Relaxed structures: Pb8S7Se

The amount of Sb in Pb8S7Se was varied, by putting it in place of one Pb atom (site 4 of 4) in cells of 32 and 16 atoms. In each cell the atoms and the lattice relaxed.

Pb8S7Se (P2/m), relaxed in LDA (CP2K):
{"group": "P2/m", "cell": {"a": 7.148, "b": 4.123, "c": 13.67, "beta": 100.03}, "sites": [["Pb", "2m", 0.1247, 0, 0.3767], ["Pb", "2m", 0.3716, 0, 0.1299], ["Pb", "2n", 0.1191, 0.5, 0.8728], ["Pb", "2n", 0.3738, 0.5, 0.6243], ["S", "1a", 0, 0, 0], ["S", "1f", 0, 0.5, 0.5], ["S", "1g", 0.5, 0, 0.5], ["S", "2m", 0.2496, 0, 0.7495], ["S", "2n", 0.2512, 0.5, 0.2541], ["Se", "1e", 0.5, 0.5, 0]]}

Sb substituting for Pb (site 4 of 4) in Pb8S7Se (P2/m), 6.25% Sb, relaxed in r2SCAN (VASP):
32
Lattice="0 -8.5303 0 7.3228 -4.2652 0.007 -2.4223 4.2652 13.8685" pbc="T T T"
Se 3.682 -10.663 0.006
Se 3.659 -6.398 0.003
S 7.242 -8.309 0.185
S 7.242 -4.487 0.185
Sb 6.343 -6.398 1.645
Pb 6.126 -10.663 1.834
Pb 2.489 -8.507 1.813
Pb 2.489 -4.289 1.813
S 1.021 -2.133 3.345
S 4.878 -8.593 3.518
S 1.237 -6.398 3.54
S 4.878 -4.203 3.518
Pb 3.699 -6.398 5.193
Pb -0.014 -4.275 5.211
Pb 3.748 -2.133 5.184
Pb -0.014 0.009 5.211
S -1.206 -2.133 6.937
S 6.029 -2.133 6.877
S 2.421 -8.482 6.974
S 2.421 -4.314 6.974
Pb 4.881 -8.521 8.636
Pb 1.299 -6.398 8.604
Pb 4.881 -4.275 8.636
Pb 1.251 -2.133 8.616
S 3.634 -6.398 10.328
S 3.684 -2.133 10.349
S -0.027 -4.19 10.472
S -0.027 -0.075 10.472
Pb -1.144 -2.133 12.022
Pb 2.487 -4.257 12.058
Pb 2.487 -0.009 12.058
Pb -1.201 2.133 12.061

Sb substituting for Pb (site 4 of 4) in Pb8S7Se (P2/m), 6.25% Sb, relaxed in PBEsol (VASP):
32
Lattice="0 -8.3996 0 7.2314 -4.1998 0.0085 -2.3891 4.1998 13.6426" pbc="T T T"
Se 3.623 -10.5 0.006
S 7.155 -8.24 0.145
Se 3.681 -6.3 0.058
S 7.155 -4.359 0.145
Sb 6.125 -6.3 1.679
Pb 6.063 -10.5 1.77
Pb 2.396 -8.397 1.788
Pb 2.396 -4.203 1.788
S 4.861 -8.363 3.386
S 4.861 -4.237 3.386
S 1.075 -2.1 3.36
S 1.214 -6.3 3.479
Pb 3.65 -6.3 5.113
Pb -0.008 -4.199 5.128
Pb 3.661 -2.1 5.098
Pb -0.008 -0.001 5.128
S 2.421 -8.399 6.823
S 2.421 -4.201 6.823
S -1.192 -2.1 6.825
S 5.997 -2.1 6.795
Pb 4.834 -8.398 8.502
Pb 1.242 -6.3 8.485
Pb 4.834 -4.202 8.502
Pb 1.227 -2.1 8.501
S 3.643 -6.3 10.194
S 3.636 -2.1 10.18
S -0.009 -4.157 10.275
S -0.009 -0.042 10.275
Pb 2.467 -4.196 11.872
Pb -1.176 -2.1 11.857
Pb 2.467 -0.004 11.872
Pb -1.215 2.1 11.902

Sb substituting for Pb (site 4 of 4) in Pb8S7Se (P2/m), 6.25% Sb, relaxed in LDA (CP2K):
32
Lattice="0 -8.2619 0 7.1255 -4.131 0.0062 -2.3582 4.131 13.4502" pbc="T T T"
Se 3.569 -10.327 0.007
S 7.072 -8.158 0.108
Se 3.617 -6.196 0.055
S 7.072 -4.235 0.108
Pb 5.977 -10.327 1.725
Sb 5.995 -6.196 1.678
Pb 2.348 -8.261 1.752
Pb 2.348 -4.132 1.752
S 4.792 -8.21 3.336
S 4.792 -4.183 3.336
S 1.195 -6.196 3.432
S 1.094 -2.065 3.352
Pb 3.586 -6.196 5.044
Pb 3.588 -2.065 5.04
Pb -0.004 -4.128 5.057
Pb -0.004 -0.003 5.057
S 2.389 -4.12 6.724
S -1.175 -2.065 6.733
S 5.914 -2.065 6.713
S 2.389 -0.011 6.724
Pb 4.766 -8.266 8.379
Pb 1.209 -6.196 8.374
Pb 4.766 -4.127 8.379
Pb 1.201 -2.065 8.383
S 3.582 -2.065 10.038
S 3.587 -6.196 10.056
S -0.006 -4.104 10.121
S -0.006 -0.027 10.121
Pb 2.426 -4.133 11.698
Pb -1.185 -2.065 11.696
Pb 2.426 0.002 11.698
Pb -1.203 2.065 11.733

Sb substituting for Pb (site 4 of 4) in Pb8S7Se (P2/m), 12.5% Sb, relaxed in r2SCAN (VASP):
16
Lattice="0 -4.2483 0 -7.1939 0 -0.0776 2.246 0 -13.9861" pbc="T T T"
S 2.144 0 -13.711
Sb 1.181 -2.124 -12.174
Pb -2.505 0 -12.247
S -3.904 -2.124 -10.659
S 0.007 0 -10.59
Pb -1.236 -2.124 -8.761
Pb -4.906 0 -8.8
S 1.052 -2.124 -7.082
S -2.442 0 -7.034
Pb -3.625 -2.124 -5.298
Pb -0.06 0 -5.284
S -1.27 -2.124 -3.624
S -4.858 0 -3.448
Pb -6.017 -2.124 -1.819
Pb -2.369 0 -1.849
Se -3.581 -2.124 -0.054

Sb substituting for Pb (site 4 of 4) in Pb8S7Se (P2/m), 12.5% Sb, relaxed in PBEsol (VASP):
16
Lattice="0 -4.1838 0 -7.0957 0 -0.0585 2.2506 0 -13.8179" pbc="T T T"
Se -1.221 -2.092 -13.803
S 2.154 0 -13.625
Sb 1.124 -2.092 -12.057
Pb -2.503 0 -12.061
S 0.036 0 -10.522
S -3.744 -2.092 -10.431
Pb -1.245 -2.092 -8.666
Pb -4.813 0 -8.668
S -2.388 0 -6.986
S 1.097 -2.092 -6.938
Pb -3.599 -2.092 -5.227
Pb -0.035 0 -5.214
S -1.195 -2.092 -3.525
S -4.78 0 -3.441
Pb -5.964 -2.092 -1.782
Pb -2.336 0 -1.824

Sb substituting for Pb (site 4 of 4) in Pb8S7Se (P2/m), 12.5% Sb, relaxed in LDA (CP2K):
16
Lattice="0 -4.1253 0 -6.994 0 -0.0591 2.2159 0 -13.643" pbc="T T T"
Se -1.22 -2.063 -13.634
S 2.14 0 -13.494
Sb 1.095 -2.063 -11.917
Pb -2.475 0 -11.907
S 0.01 0 -10.357
S -3.655 -2.063 -10.264
Pb -4.743 0 -8.555
Pb -1.236 -2.063 -8.548
S -2.358 0 -6.888
S 1.092 -2.063 -6.832
Pb -3.549 -2.063 -5.17
Pb -0.038 0 -5.152
S -1.177 -2.063 -3.474
S -4.71 0 -3.415
Pb -5.878 -2.063 -1.787
Pb -2.312 0 -1.808
